Relaxed structures: Ru2Co2Ni

Biaxial strain was applied to Ru2Co2Ni in the (001) plane. Positive strain is tensile. Indices refer to the conventional cell of the ordered crystal (P2/m). On the hexagonal axes of the simpler crystal in which Ni and Co aren't told apart, (001) is of the type {0001}. The atoms and the rest of the lattice relaxed, so that the only stress is the imposed one.

Ru2Co2Ni (P2/m), spin-polarized, relaxed in r2SCAN:
{"group": "P2/m", "cell": {"a": 4.517, "b": 2.605, "c": 10.414, "beta": 98.08}, "sites": [["Co", "1a", 0, 0, 0], ["Co", "1e", 0.5, 0.5, 0], ["Co", "2n", 0.101, 0.5, 0.8132], ["Ni", "2m", 0.3981, 0, 0.1907], ["Ru", "2m", 0.2003, 0, 0.6047], ["Ru", "2n", 0.3004, 0.5, 0.3969]]}

Ru2Co2Ni (P2/m), spin-polarized, relaxed in HSE06 (doubtful):
{"group": "P2/m", "cell": {"a": 4.565, "b": 2.668, "c": 10.568, "beta": 96.83}, "sites": [["Co", "1a", 0, 0, 0], ["Co", "1e", 0.5, 0.5, 0], ["Co", "2n", 0.1052, 0.5, 0.8101], ["Ni", "2m", 0.4005, 0, 0.1948], ["Ru", "2m", 0.1951, 0, 0.5996], ["Ru", "2n", 0.3071, 0.5, 0.3991]]}

Ru2Co2Ni (P2/m), -1% biaxial strain in the (001) plane, spin-polarized, relaxed in r2SCAN:
{"group": "P2/m", "cell": {"a": 4.471, "b": 2.579, "c": 10.471, "beta": 97.95}, "sites": [["Co", "1a", 0, 0, 0], ["Co", "1e", 0.5, 0.5, 0], ["Co", "2n", 0.1012, 0.5, 0.813], ["Ni", "2m", 0.398, 0, 0.1909], ["Ru", "2m", 0.2005, 0, 0.6052], ["Ru", "2n", 0.3001, 0.5, 0.397]]}

Ru2Co2Ni (P2/m), -1% biaxial strain in the (001) plane, spin-polarized, relaxed in PBEsol:
{"group": "P2/m", "cell": {"a": 4.436, "b": 2.556, "c": 10.403, "beta": 98.27}, "sites": [["Co", "1a", 0, 0, 0], ["Co", "1e", 0.5, 0.5, 0], ["Co", "2n", 0.1051, 0.5, 0.8115], ["Ni", "2m", 0.3962, 0, 0.1899], ["Ru", "2m", 0.2017, 0, 0.6058], ["Ru", "2n", 0.2981, 0.5, 0.3955]]}

Ru2Co2Ni (P2/m), -1% biaxial strain in the (001) plane, spin-polarized, relaxed in HSE06 (doubtful):
{"group": "P2/m", "cell": {"a": 4.52, "b": 2.641, "c": 10.688, "beta": 96.6}, "sites": [["Co", "1a", 0, 0, 0], ["Co", "1e", 0.5, 0.5, 0], ["Co", "2n", 0.1003, 0.5, 0.8067], ["Ni", "2m", 0.4034, 0, 0.1958], ["Ru", "2m", 0.1949, 0, 0.5978], ["Ru", "2n", 0.306, 0.5, 0.3984]]}

Ru2Co2Ni (P2/m), -2% biaxial strain in the (001) plane, spin-polarized, relaxed in r2SCAN:
{"group": "P2/m", "cell": {"a": 4.426, "b": 2.553, "c": 10.534, "beta": 97.83}, "sites": [["Co", "1a", 0, 0, 0], ["Co", "1e", 0.5, 0.5, 0], ["Co", "2n", 0.1017, 0.5, 0.8129], ["Ni", "2m", 0.3978, 0, 0.1911], ["Ru", "2m", 0.2009, 0, 0.6057], ["Ru", "2n", 0.2996, 0.5, 0.397]]}

Ru2Co2Ni (P2/m), -2% biaxial strain in the (001) plane, spin-polarized, relaxed in PBEsol:
{"group": "P2/m", "cell": {"a": 4.392, "b": 2.53, "c": 10.456, "beta": 98.15}, "sites": [["Co", "1a", 0, 0, 0], ["Co", "1e", 0.5, 0.5, 0], ["Co", "2n", 0.1048, 0.5, 0.8112], ["Ni", "2m", 0.3962, 0, 0.1899], ["Ru", "2m", 0.2018, 0, 0.6063], ["Ru", "2n", 0.2981, 0.5, 0.3953]]}

Ru2Co2Ni (P2/m), -2% biaxial strain in the (001) plane, spin-polarized, relaxed in HSE06 (doubtful):
{"group": "P2/m", "cell": {"a": 4.474, "b": 2.615, "c": 10.741, "beta": 96.53}, "sites": [["Co", "1a", 0, 0, 0], ["Co", "1e", 0.5, 0.5, 0], ["Co", "2n", 0.1003, 0.5, 0.8063], ["Ni", "2m", 0.403, 0, 0.1954], ["Ru", "2m", 0.1951, 0, 0.5975], ["Ru", "2n", 0.3053, 0.5, 0.3978]]}

Ru2Co2Ni (P2/m), -3% biaxial strain in the (001) plane, spin-polarized, relaxed in r2SCAN:
{"group": "P2/m", "cell": {"a": 4.381, "b": 2.527, "c": 10.598, "beta": 97.74}, "sites": [["Co", "1a", 0, 0, 0], ["Co", "1e", 0.5, 0.5, 0], ["Co", "2n", 0.102, 0.5, 0.8129], ["Ni", "2m", 0.3976, 0, 0.1913], ["Ru", "2m", 0.2016, 0, 0.6065], ["Ru", "2n", 0.299, 0.5, 0.397]]}

Ru2Co2Ni (P2/m), -3% biaxial strain in the (001) plane, spin-polarized, relaxed in PBEsol:
{"group": "P2/m", "cell": {"a": 4.347, "b": 2.504, "c": 10.515, "beta": 98.03}, "sites": [["Co", "1a", 0, 0, 0], ["Co", "1e", 0.5, 0.5, 0], ["Co", "2n", 0.1045, 0.5, 0.811], ["Ni", "2m", 0.3962, 0, 0.1899], ["Ru", "2m", 0.202, 0, 0.6067], ["Ru", "2n", 0.2981, 0.5, 0.3951]]}

Ru2Co2Ni (P2/m), -3% biaxial strain in the (001) plane, spin-polarized, relaxed in HSE06 (doubtful):
{"group": "P2/m", "cell": {"a": 4.428, "b": 2.588, "c": 10.795, "beta": 96.54}, "sites": [["Co", "1a", 0, 0, 0], ["Co", "1e", 0.5, 0.5, 0], ["Co", "2n", 0.0999, 0.5, 0.8057], ["Ni", "2m", 0.4024, 0, 0.1949], ["Ru", "2m", 0.1953, 0, 0.597], ["Ru", "2n", 0.3044, 0.5, 0.3969]]}

Ru2Co2Ni (P2/m), -3% biaxial strain in the (001) plane, other dimensions held, spin-polarized, relaxed in r2SCAN:
{"group": "P2/m", "cell": {"a": 4.381, "b": 2.527, "c": 10.408, "beta": 97.83}, "sites": [["Co", "1a", 0, 0, 0], ["Co", "1e", 0.5, 0.5, 0], ["Co", "2n", 0.1023, 0.5, 0.8132], ["Ni", "2m", 0.3975, 0, 0.1904], ["Ru", "2m", 0.2016, 0, 0.6066], ["Ru", "2n", 0.2989, 0.5, 0.396]]}

Ru2Co2Ni (P2/m), -3% biaxial strain in the (001) plane, other dimensions held, spin-polarized, relaxed in PBEsol:
{"group": "P2/m", "cell": {"a": 4.347, "b": 2.504, "c": 10.338, "beta": 98.15}, "sites": [["Co", "1a", 0, 0, 0], ["Co", "1e", 0.5, 0.5, 0], ["Co", "2n", 0.1048, 0.5, 0.8115], ["Ni", "2m", 0.396, 0, 0.1893], ["Ru", "2m", 0.202, 0, 0.6071], ["Ru", "2n", 0.298, 0.5, 0.3944]]}

Ru2Co2Ni (P2/m), -3% biaxial strain in the (001) plane, other dimensions held, spin-polarized, relaxed in HSE06 (doubtful):
{"group": "P2/m", "cell": {"a": 4.428, "b": 2.588, "c": 10.562, "beta": 96.6}, "sites": [["Co", "1a", 0, 0, 0], ["Co", "1e", 0.5, 0.5, 0], ["Co", "2n", 0.0987, 0.5, 0.8072], ["Ni", "2m", 0.4042, 0, 0.194], ["Ru", "2m", 0.195, 0, 0.5986], ["Ru", "2n", 0.305, 0.5, 0.3961]]}
